Co3Ru3Al5Ge (Cmmm)

This crystal was derived from Co6Al5Ge (Cmmm) by making a 2 + 2 superlattice of Co and Ru (001) planes (on the ordered crystal's own axes).

How was it computed?
The geometry is from PBEsol (GPAW, 650 eV cutoff) under symmetry constraints. Single-point runs followed with r2SCAN (VASP). Values from the machine-learned potential MACE-MPA-0 follow a separate relaxation.

Computing times, on virtual CPUs of a shared Intel Xeon server
Method | k-points | One run
PBEsol (GPAW) | 9×9×3 | 30 min on 8 CPUs
r2SCAN (VASP) | 9×9×3 | not given
v2-sregTM (VASP) | 9×9×3 | not given
MACE-MPA-0 | n/a | under 1 s on 1 CPU
One run is the wall time to compute the 24-atom cell from scratch, at fixed geometry with those k-points, plus any analysis of its bands, orbitals and charges, which differs between methods.

The density of states is a broadened average over interpolated bands, and can be 20% or more from the value at the Fermi level itself. The spins were started parallel, and another order may lie lower.

What does the calculation predict?
Property | PBEsol | MACE-MPA-0 | r2SCAN
Formation energy (eV/atom) | −0.561 | −0.577 | n/a
Spin moment per atom (μB) | 0.02 | n/a | 0.08
Volume per atom (Å³) | 12.37 | 12.68 | n/a
Bulk modulus (GPa) | n/a | 198 | n/a
Density of states within 0.4 eV of E_F (states/eV per atom) | 0.58 | n/a | 0.50

It has no band gap in PBEsol, and the states at the Fermi level are mainly Co d and Ru d.

What is known of its stability?
At 0 K, MACE-MPA-0 finds no imaginary vibration in a supercell of 48 atoms.

Where are the atoms?
The crystal is orthorhombic, Cmmm (No. 65), with a = 4.134 Å, b = 12.399 Å, c = 11.589 Å. Its sites are Al 4l (0, 1/2, 0.2587), 8n (0, 0.1668, 0.2579), 4i (0, 0.1709, 0), 4j (0, 0.1707, 1/2); Ru 4k (0, 0, 0.1287), 8n (0, 0.3354, 0.1316); Co 4k (0, 0, 0.3843), 8n (0, 0.3362, 0.3826); Ge 2b (0, 1/2, 0), 2c (0, 1/2, 1/2).